Triclinic Cu2NiI6O18 from first principles

The starting structure is that of Ag2TiI6O18 (R-3), with Ti replaced by Ni, and Ag replaced by Cu.

VASP relaxed the atoms and the lattice in PBE+U, with PBE PAW potentials (O, Ni_pv, Cu, I), a 520 eV cutoff, Gaussian smearing of 0.05 eV, U = 6.2 eV on Ni d and 3×3×3 k-points along the computed cell's own vectors. r2SCAN was run once at that geometry, with no U, from the same starting spins. The spins are collinear and spin–orbit coupling is left out, so no moment has an orbital part. An atom's moment is the part within a sphere round it, so the atoms' moments needn't add up to the cell's. In a test, such moments on V to Ni lay typically 0.2 to 0.4 μB from measured ordered moments. In a test, a search of spin orders like the one below ended with antiparallel spins for three in four known antiferromagnets, and with parallel ones for seven in eight ferromagnets.

Computing times, on virtual CPUs of a shared Intel Xeon server
Method | k-points | Work | Runs | Total CPU time
PBE+U (VASP) | 3×3×3 | 1 cell of 27 atoms, relaxed | 47 | 33 h
r2SCAN (VASP) | 3×3×3 | 1 cell of 27 atoms, fixed geometry | 1 | 2.6 h
A total includes any relaxation, mostly from another method's geometry, and further runs for band edges, spin states, other properties or references, whose cells and meshes can differ.

The atoms moved far, or the cell changed much in shape, as it relaxed. So its bonds may not be those of the starting structure. The PBE+U formation energy is against the pure elements, each relaxed by the same method but with no U on Ni. It includes the fitted corrections of Wang et al. (2021) that the Materials Project uses: −0.687 eV for each O and −2.541 eV for each Ni. In a test on known compounds, such values lay typically 0.05 eV per atom from measured enthalpies, and over 0.18 in one case of ten. It doesn't show whether the crystal is stable against other compounds.

The crystal is triclinic, P-1 (No. 2), with a = 7.561 Å, b = 8.407 Å, c = 8.615 Å, α = 75.5°, β = 83.1°, γ = 76.7°. These and the sites are of the conventional cell, and the computed one has 27 atoms.

Element | Site | Position | Spin moment in PBE+U (μB) | Spin moment in r2SCAN (μB)
O | 2i | 0.1652, 0.4420, 0.3052 | 0.03 | 0.04
O | 2i | 0.0951, 0.7194, 0.4580 | 0.04 | 0.04
O | 2i | 0.2179, 0.3596, 0.6391 | 0.06 | 0.03
O | 2i | 0.4805, 0.2236, 0.2355 | 0.08 | 0.00
O | 2i | 0.2206, 0.8028, 0.1375 | 0.08 | 0.00
O | 2i | 0.2425, 0.0393, 0.8377 | 0.05 | 0.00
O | 2i | 0.1342, 0.1937, 0.1536 | 0.01 | 0.00
O | 2i | 0.6221, 0.1049, 0.6212 | 0.01 | 0.01
O | 2i | 0.5870, 0.7075, 0.1054 | 0.06 | 0.00
Ni | 1g | 0, 1/2, 1/2 | 1.79 | 1.66
Cu | 2i | 0.6020, 0.1632, 0.0434 | 0.58 | 0.00
I | 2i | 0.2468, 0.2123, 0.3213 | 0.00 | 0.00
I | 2i | 0.3142, 0.7147, 0.3399 | 0.00 | 0.00
I | 2i | 0.1884, 0.2587, 0.8529 | 0.02 | 0.00

Property | Method and value
Net spin moment of the 27-atom cell | PBE+U gives 4.00 μB, r2SCAN gives 1.98 μB
Formation energy | PBE+U gives −0.832 eV/atom
Volume | PBE+U gives 19.07 Å³ per atom

In PBE+U the state given has parallel spins, and a gap at the computed k-points. Its spins started with sizes of 3 μB on Ni and 1 μB on Cu. The crystal was first relaxed from a start with parallel spins, and two other patterns of signs were then tried at that geometry. The first state was taken further. The nearest other had antiparallel spins that cancel, and lay within 1 meV per atom of Cu or Ni of it, above or below. So small a difference leaves the true order open. While the symmetry was kept, the lowest of these states had partly filled d levels and no gap. So it was relaxed again with no symmetry, which lets the d orbitals fill otherwise. That lowered it by 43 meV per atom, and gave the structure and values here. The orders weren't compared again. Any distortions of under 0.02 Å were then averaged out. The crystal started in the space group R-3 and ended in P-1. That change may belong to this one state at 0 K, and need not be seen in a sample. r2SCAN reached another spin state than PBE+U did.